Relaxed structures: RhZn2Ga

In RhZn2Ga, one Rh atom in 8 was replaced by Co, Cu or Ag. All runs used one cell of 32 atoms, in which the atoms and the lattice relaxed.

Co substituting for Rh in RhZn2Ga (P4/mmm), 1 in 8, relaxed in r2SCAN:
{"group": "I4/mmm", "cell": {"a": 10.575, "c": 7.79}, "sites": [["Co", "2a", 0, 0, 0], ["Ga", "8i", 0, 0.2467, 0], ["Ga", "8j", 0, 0.2488, 0.5], ["Rh", "2b", 0, 0, 0.5], ["Rh", "4c", 0, 0.5, 0], ["Rh", "8h", 0.2428, 0.2428, 0.5], ["Zn", "16k", 0.1255, 0.3745, 0.25], ["Zn", "16m", 0.1232, 0.1232, 0.2413]]}

Co substituting for Rh in RhZn2Ga (P4/mmm), 1 in 8, relaxed in PBEsol:
{"group": "I4/mmm", "cell": {"a": 10.53, "c": 7.764}, "sites": [["Co", "2a", 0, 0, 0], ["Ga", "8i", 0, 0.2466, 0], ["Ga", "8j", 0, 0.2489, 0.5], ["Rh", "2b", 0, 0, 0.5], ["Rh", "4c", 0, 0.5, 0], ["Rh", "8h", 0.2435, 0.2435, 0.5], ["Zn", "16k", 0.1255, 0.3745, 0.25], ["Zn", "16m", 0.1232, 0.1232, 0.2419]]}

Cu substituting for Rh in RhZn2Ga (P4/mmm), 1 in 8, relaxed in r2SCAN:
{"group": "I4/mmm", "cell": {"a": 10.648, "c": 7.756}, "sites": [["Cu", "2a", 0, 0, 0], ["Ga", "8i", 0, 0.2499, 0], ["Ga", "8j", 0, 0.2505, 0.5], ["Rh", "2b", 0, 0, 0.5], ["Rh", "4c", 0, 0.5, 0], ["Rh", "8h", 0.2427, 0.2427, 0], ["Zn", "16k", 0.1255, 0.3745, 0.25], ["Zn", "16m", 0.1249, 0.1249, 0.2553]]}

Cu substituting for Rh in RhZn2Ga (P4/mmm), 1 in 8, relaxed in PBEsol:
{"group": "I4/mmm", "cell": {"a": 10.605, "c": 7.726}, "sites": [["Cu", "2a", 0, 0, 0], ["Ga", "8i", 0, 0.2497, 0], ["Ga", "8j", 0, 0.2504, 0.5], ["Rh", "2b", 0, 0, 0.5], ["Rh", "4c", 0, 0.5, 0], ["Rh", "8h", 0.2431, 0.2431, 0], ["Zn", "16k", 0.1255, 0.3745, 0.25], ["Zn", "16m", 0.1248, 0.1248, 0.2548]]}

Ag substituting for Rh in RhZn2Ga (P4/mmm), 1 in 8, relaxed in r2SCAN:
{"group": "I4/mmm", "cell": {"a": 10.742, "c": 7.768}, "sites": [["Ag", "2a", 0, 0, 0], ["Ga", "8i", 0, 0.256, 0], ["Ga", "8j", 0, 0.2536, 0.5], ["Rh", "2b", 0, 0, 0.5], ["Rh", "4c", 0, 0.5, 0], ["Rh", "8h", 0.2336, 0.2336, 0], ["Zn", "16k", 0.1251, 0.3749, 0.25], ["Zn", "16m", 0.1281, 0.1281, 0.268]]}

Ag substituting for Rh in RhZn2Ga (P4/mmm), 1 in 8, relaxed in PBEsol:
{"group": "I4/mmm", "cell": {"a": 10.694, "c": 7.732}, "sites": [["Ag", "2a", 0, 0, 0], ["Ga", "8i", 0, 0.2555, 0], ["Ga", "8j", 0, 0.2532, 0.5], ["Rh", "2b", 0, 0, 0.5], ["Rh", "4c", 0, 0.5, 0], ["Rh", "8h", 0.2348, 0.2348, 0], ["Zn", "16k", 0.1252, 0.3748, 0.25], ["Zn", "16m", 0.1278, 0.1278, 0.2666]]}
